Crystal record: Mg2SOCl2 (C2)

This crystal was built from CaOCl (C2/m) by replacing 50% of the O by S in an ordered pattern, then replacing Ca by Mg.

Method
VASP relaxed the cell in HSE06+D3, with PBE PAW potentials (O, Mg, S, Cl), a 520 eV cutoff, Gaussian smearing of 0.02 eV, 25% exact exchange screened at 0.2 1/Å, and energies, forces and stresses corrected to twice the k-points along each axis by r2SCAN's change. A copy was also relaxed with r2SCAN+D3(BJ) (VASP).

Computing times, on virtual CPUs of a shared Intel Xeon server
Method | k-points | One run
HSE06+D3 (VASP) | 4×4×2 | 6.1 min on 1 CPU
r2SCAN+D3(BJ) (VASP) | 8×8×4 | 3.1 min on 1 CPU
HSE12s (VASP) | 4×4×2 | 2.9 min on 2 CPUs
RPA@r2SCAN (VASP) | n/a | 52 min on 16 CPUs
One run is the wall time to compute the 6-atom cell from scratch, at fixed geometry with those k-points, plus any analysis of its bands, orbitals and charges, which differs between methods. Semilocal runs correct the energies, forces and stresses of HSE06+D3 (VASP) and HSE12s (VASP) for a coarse k-mesh, and a single run's time leaves them out. The RPA's time for a cell covers about twenty starts of its program, on the primitive cell and several k-meshes, which count as one run.

A machine-learned potential finds that this structure, once disturbed, distorts and gains at least 90 meV per atom. The formation energy's elemental references include the S8 molecule. HSE06+D3 (VASP): In tests on layered crystals, this functional mostly had a layer's own lattice within 1%, but put the layers 2 to 3% too far apart. The HSE06+D3 k-mesh is coarse, which can put its gap about 0.05 eV off.

Structure
The crystal is monoclinic (C2). Its primitive cell in POSCAR format:
Mg2SOCl2
1.0
3.1718 -2.0384 0.1119
3.1718 2.0384 0.1119
-0.4475 0 8.7818
S O Cl Mg
1 1 2 2
Direct
0.6082 0.3918 0
0.2041 0.7959 0
0.2413 0.1278 0.3217
0.8722 0.7587 0.6783
0.2006 0.1264 0.821
0.8736 0.7994 0.179

Properties
Property | HSE06+D3 | r2SCAN+D3(BJ)
Band gap (eV) | 3.01 | 1.88
Formation energy (eV/atom) | n/a | −1.776
Volume per atom (Å³) | 18.96 | 18.45
Harmonic-mean electron mass (m_e) | 0.508 | n/a

In HSE06+D3 the gap is indirect; the valence edge is mainly O p and S p. TASK in the program GPAW has no result, as it didn't converge within the allowed steps. The machine-learned potential MACE-MPA-0+D3(BJ) has no result, as it relaxes the parent to another structure.

Stability
At 0 K, rev-vdW-DF2 in the program VASP finds it unstable, with imaginary vibration at the zone centre (down to 47i cm⁻¹). The RPA's numerical error is about 5 meV per atom in a crystal with a clear gap and 15 in one without, or at times three times that, so it doesn't resolve smaller differences. In RPA@r2SCAN (VASP), at the HSE06+D3 geometry, this crystal's formation energy from the elements is −1.782 eV/atom.